Relaxed structures: CoNiCu2

The amount of Zn in CoNiCu2 was varied, by putting it in place of one Cu atom (next to 2 Co, 6 Cu and 4 Ni) in cells of 32, 16 and 8 atoms. In each cell the atoms and the lattice relaxed.

CoNiCu2 (P2/m), spin-polarized, relaxed in PBEsol:
{"group": "P2/m", "cell": {"a": 4.298, "b": 2.453, "c": 4.365, "beta": 109.81}, "sites": [["Co", "1a", 0, 0, 0], ["Cu", "1f", 0, 0.5, 0.5], ["Cu", "1g", 0.5, 0, 0.5], ["Ni", "1e", 0.5, 0.5, 0]]}

Zn substituting for Cu (next to 2 Co, 6 Cu and 4 Ni) in CoNiCu2 (P2/m), 6.25% Zn, spin-polarized, relaxed in PBEsol:
{"group": "C2/m", "cell": {"a": 9.974, "b": 9.826, "c": 7.091, "beta": 90.89}, "sites": [["Co", "2c", 0, 0, 0.5], ["Co", "2d", 0, 0.5, 0.5], ["Co", "4e", 0.25, 0.25, 0], ["Co", "4h", 0, 0.2499, 0.5], ["Co", "4i", 0.2485, 0, 0.9995], ["Cu", "2a", 0, 0, 0], ["Cu", "4f", 0.25, 0.25, 0.5], ["Cu", "4g", 0, 0.2486, 0], ["Cu", "4i", 0.2499, 0, 0.4996], ["Cu", "8j", 0.1251, 0.1248, 0.2502], ["Cu", "8j", 0.1258, 0.3744, 0.2512], ["Ni", "8j", 0.1249, 0.1249, 0.7493], ["Ni", "8j", 0.1251, 0.3745, 0.7496], ["Zn", "2b", 0, 0.5, 0]]}

Zn substituting for Cu (next to 2 Co, 6 Cu and 4 Ni) in CoNiCu2 (P2/m), 12.5% Zn, spin-polarized, relaxed in PBEsol:
{"group": "C2/m", "cell": {"a": 8.625, "b": 9.839, "c": 4.992, "beta": 124.61}, "sites": [["Co", "2a", 0, 0, 0], ["Co", "2b", 0, 0.5, 0], ["Co", "4g", 0, 0.249, 0], ["Cu", "2d", 0, 0.5, 0.5], ["Cu", "4h", 0, 0.2504, 0.5], ["Cu", "8j", 0.2484, 0.3746, 0.5001], ["Ni", "8j", 0.2489, 0.3746, 0.9992], ["Zn", "2c", 0, 0, 0.5]]}

Zn substituting for Cu (next to 2 Co, 6 Cu and 4 Ni) in CoNiCu2 (P2/m), 25% Zn, spin-polarized, relaxed in PBEsol:
8
Lattice="0 4.9262 0 1.4688 -2.4631 -4.0764 -2.906 0 -4.065" pbc="T T T"
Cu -0.719 -1.232 -4.071
Cu -0.719 1.232 -4.071
Ni 0.734 -1.232 -2.038
Zn -1.453 0 -2.032
Ni 0.734 1.232 -2.038
Cu -1.453 2.463 -2.032
Co 0 0 0
Co 0 2.463 0
